Relaxed structures: In2NAs

In In2NAs, every As atom was replaced by P or Sb. Each began in the structure of In2NAs, and the atoms and the lattice relaxed within its symmetry.

In2NSb (P3m1), relaxed in PBE (VASP):
{"group": "P3m1", "cell": {"a": 3.973, "c": 7.26}, "sites": [["In", "1a", 0, 0, 0.0761], ["In", "1b", "1/3", "2/3", 0.4434], ["N", "1a", 0, 0, 0.3758], ["Sb", "1b", "1/3", "2/3", 0.8556]]}

In2NSb (P3m1), held on the lattice of In2NAs, relaxed in PBE (VASP):
{"group": "P3m1", "cell": {"a": 3.929, "c": 6.663}, "sites": [["In", "1a", 0, 0, 0.0709], ["In", "1b", "1/3", "2/3", 0.4383], ["N", "1a", 0, 0, 0.3891], ["Sb", "1b", "1/3", "2/3", 0.8527]]}
